Relaxed structures: Ba3Cu4P4

In Ba3Cu4P4, one Ba atom in 9 (site 2 of 2) was replaced by Sr or Zr. All runs used one cell of 33 atoms, in which the atoms and the lattice relaxed.

Ba3Cu4P4 (P-3m1), relaxed in HSE12s:
{"group": "P-3m1", "cell": {"a": 4.15, "c": 16.464}, "sites": [["Ba", "1a", 0, 0, 0], ["Ba", "2c", 0, 0, 0.284], ["Cu", "2d", "1/3", "2/3", 0.1416], ["Cu", "2d", "1/3", "2/3", 0.5502], ["P", "2d", "1/3", "2/3", 0.4118], ["P", "2d", "1/3", "2/3", 0.8605]]}

Sr substituting for Ba (site 2 of 2) in Ba3Cu4P4 (P-3m1), 1 in 9, relaxed in r2SCAN:
{"group": "P31m", "cell": {"a": 7.068, "c": 16.548}, "sites": [["Ba", "1a", 0, 0, 0.0011], ["Ba", "1a", 0, 0, 0.7121], ["Ba", "2b", "1/3", "2/3", 0.0022], ["Ba", "2b", "1/3", "2/3", 0.2865], ["Ba", "2b", "1/3", "2/3", 0.7127], ["Cu", "3c", 0, 0.3334, 0.8584], ["Cu", "3c", 0, 0.3347, 0.4463], ["Cu", "3c", 0, 0.6651, 0.5494], ["Cu", "3c", 0, 0.668, 0.1455], ["P", "3c", 0, 0.3309, 0.1435], ["P", "3c", 0, 0.334, 0.5841], ["P", "3c", 0, 0.6665, 0.8605], ["P", "3c", 0, 0.6725, 0.4113], ["Sr", "1a", 0, 0, 0.2871]]}

Sr substituting for Ba (site 2 of 2) in Ba3Cu4P4 (P-3m1), 1 in 9, relaxed in PBEsol:
{"group": "P31m", "cell": {"a": 6.971, "c": 16.384}, "sites": [["Ba", "1a", 0, 0, 0.001], ["Ba", "1a", 0, 0, 0.7123], ["Ba", "2b", "1/3", "2/3", 0.002], ["Ba", "2b", "1/3", "2/3", 0.2864], ["Ba", "2b", "1/3", "2/3", 0.7128], ["Cu", "3c", 0, 0.3333, 0.8579], ["Cu", "3c", 0, 0.3358, 0.4456], ["Cu", "3c", 0, 0.6655, 0.5502], ["Cu", "3c", 0, 0.6675, 0.1457], ["P", "3c", 0, 0.3311, 0.1435], ["P", "3c", 0, 0.3338, 0.5845], ["P", "3c", 0, 0.6665, 0.8604], ["P", "3c", 0, 0.6719, 0.4112], ["Sr", "1a", 0, 0, 0.2871]]}

Sr substituting for Ba (site 2 of 2) in Ba3Cu4P4 (P-3m1), 1 in 9, relaxed in HSE06:
{"group": "P31m", "cell": {"a": 7.143, "c": 16.386}, "sites": [["Ba", "1a", 0, 0, 0.0012], ["Ba", "1a", 0, 0, 0.7145], ["Ba", "2b", "1/3", "2/3", 0.002], ["Ba", "2b", "1/3", "2/3", 0.2845], ["Ba", "2b", "1/3", "2/3", 0.7154], ["Cu", "3c", 0, 0.3332, 0.8589], ["Cu", "3c", 0, 0.3414, 0.448], ["Cu", "3c", 0, 0.6584, 0.5477], ["Cu", "3c", 0, 0.6679, 0.1449], ["P", "3c", 0, 0.3314, 0.1427], ["P", "3c", 0, 0.3334, 0.5865], ["P", "3c", 0, 0.6664, 0.8611], ["P", "3c", 0, 0.6757, 0.4091], ["Sr", "1a", 0, 0, 0.2835]]}

Sr substituting for Ba (site 2 of 2) in Ba3Cu4P4 (P-3m1), 1 in 9, relaxed in HSE12s:
{"group": "P31m", "cell": {"a": 7.177, "c": 16.351}, "sites": [["Ba", "1a", 0, 0, 0.0013], ["Ba", "1a", 0, 0, 0.7148], ["Ba", "2b", "1/3", "2/3", 0.002], ["Ba", "2b", "1/3", "2/3", 0.2842], ["Ba", "2b", "1/3", "2/3", 0.7161], ["Cu", "3c", 0, 0.3331, 0.8592], ["Cu", "3c", 0, 0.3405, 0.4484], ["Cu", "3c", 0, 0.6582, 0.5473], ["Cu", "3c", 0, 0.6679, 0.1448], ["P", "3c", 0, 0.3314, 0.1424], ["P", "3c", 0, 0.334, 0.5872], ["P", "3c", 0, 0.6664, 0.8614], ["P", "3c", 0, 0.6766, 0.4083], ["Sr", "1a", 0, 0, 0.2827]]}

Zr substituting for Ba (site 2 of 2) in Ba3Cu4P4 (P-3m1), 1 in 9, relaxed in r2SCAN:
{"group": "P31m", "cell": {"a": 7.223, "c": 15.972}, "sites": [["Ba", "1a", 0, 0, 0.0043], ["Ba", "1a", 0, 0, 0.7071], ["Ba", "2b", "1/3", "2/3", 0.0073], ["Ba", "2b", "1/3", "2/3", 0.2884], ["Ba", "2b", "1/3", "2/3", 0.7131], ["Cu", "3c", 0, 0.2524, 0.452], ["Cu", "3c", 0, 0.3328, 0.8601], ["Cu", "3c", 0, 0.6575, 0.539], ["Cu", "3c", 0, 0.6788, 0.1552], ["P", "3c", 0, 0.3267, 0.1505], ["P", "3c", 0, 0.3442, 0.5825], ["P", "3c", 0, 0.6666, 0.8618], ["P", "3c", 0, 0.7052, 0.389], ["Zr", "1a", 0, 0, 0.3004]]}

Zr substituting for Ba (site 2 of 2) in Ba3Cu4P4 (P-3m1), 1 in 9, relaxed in PBEsol (doubtful: this method may have relaxed the cell to another structure than the given one):
{"group": "P31m", "cell": {"a": 6.981, "c": 16.059}, "sites": [["Ba", "1a", 0, 0, 0.0046], ["Ba", "1a", 0, 0, 0.7091], ["Ba", "2b", "1/3", "2/3", 0.0068], ["Ba", "2b", "1/3", "2/3", 0.2855], ["Ba", "2b", "1/3", "2/3", 0.7108], ["Cu", "3c", 0, 0.3233, 0.4408], ["Cu", "3c", 0, 0.3332, 0.8597], ["Cu", "3c", 0, 0.6646, 0.5441], ["Cu", "3c", 0, 0.6738, 0.1542], ["P", "3c", 0, 0.3273, 0.1502], ["P", "3c", 0, 0.3349, 0.5811], ["P", "3c", 0, 0.6663, 0.8621], ["P", "3c", 0, 0.6907, 0.3984], ["Zr", "1a", 0, 0, 0.3088]]}

Zr substituting for Ba (site 2 of 2) in Ba3Cu4P4 (P-3m1), 1 in 9, relaxed in HSE06:
{"group": "P31m", "cell": {"a": 7.33, "c": 15.678}, "sites": [["Ba", "1a", 0, 0, 0.0047], ["Ba", "1a", 0, 0, 0.7085], ["Ba", "2b", "1/3", "2/3", 0.0071], ["Ba", "2b", "1/3", "2/3", 0.2887], ["Ba", "2b", "1/3", "2/3", 0.7156], ["Cu", "3c", 0, 0.2437, 0.453], ["Cu", "3c", 0, 0.3323, 0.8608], ["Cu", "3c", 0, 0.6524, 0.5364], ["Cu", "3c", 0, 0.6795, 0.1574], ["P", "3c", 0, 0.3264, 0.1518], ["P", "3c", 0, 0.3454, 0.5841], ["P", "3c", 0, 0.6665, 0.8627], ["P", "3c", 0, 0.7116, 0.3839], ["Zr", "1a", 0, 0, 0.2941]]}

Zr substituting for Ba (site 2 of 2) in Ba3Cu4P4 (P-3m1), 1 in 9, relaxed in HSE12s:
{"group": "P31m", "cell": {"a": 7.383, "c": 15.585}, "sites": [["Ba", "1a", 0, 0, 0.0048], ["Ba", "1a", 0, 0, 0.7077], ["Ba", "2b", "1/3", "2/3", 0.0074], ["Ba", "2b", "1/3", "2/3", 0.2894], ["Ba", "2b", "1/3", "2/3", 0.7169], ["Cu", "3c", 0, 0.2411, 0.4536], ["Cu", "3c", 0, 0.3318, 0.8612], ["Cu", "3c", 0, 0.6483, 0.5343], ["Cu", "3c", 0, 0.6803, 0.1582], ["P", "3c", 0, 0.3258, 0.1522], ["P", "3c", 0, 0.3475, 0.5846], ["P", "3c", 0, 0.6666, 0.8631], ["P", "3c", 0, 0.7148, 0.3822], ["Zr", "1a", 0, 0, 0.2918]]}
